Relaxed structures: ScAs

One point defect at a time was put into ScAs: Sc vacancy; As vacancy; F interstitial. The perfect cell has 32 atoms. Its lattice was held, and the atoms relaxed.

A neutral Sc vacancy in ScAs (Fm-3m), 32-atom cell, relaxed in PBEsol (Quantum ESPRESSO):
{"group": "Im-3m", "cell": {"a": 10.828}, "sites": [["As", "8c", 0.25, 0.25, 0.25], ["As", "12d", 0, 0.25, 0.5], ["As", "12e", 0, 0, 0.248], ["Sc", "6b", 0, 0, 0.5], ["Sc", "24h", 0, 0.2483, 0.2483]]}

A neutral As vacancy in ScAs (Fm-3m), 32-atom cell, relaxed in PBEsol (Quantum ESPRESSO):
{"group": "Im-3m", "cell": {"a": 10.828}, "sites": [["As", "6b", 0, 0, 0.5], ["As", "24h", 0, 0.2486, 0.2486], ["Sc", "8c", 0.25, 0.25, 0.25], ["Sc", "12d", 0, 0.25, 0.5], ["Sc", "12e", 0, 0, 0.2553]]}

A neutral F interstitial in ScAs (Fm-3m), 32-atom cell, relaxed in PBEsol (Quantum ESPRESSO):
{"group": "I-43m", "cell": {"a": 10.828}, "sites": [["As", "8c", 0.1389, 0.1389, 0.8611], ["As", "24g", 0.1229, 0.1229, 0.3703], ["F", "2a", 0, 0, 0], ["Sc", "8c", 0.1186, 0.1186, 0.1186], ["Sc", "24g", 0.119, 0.373, 0.373]]}
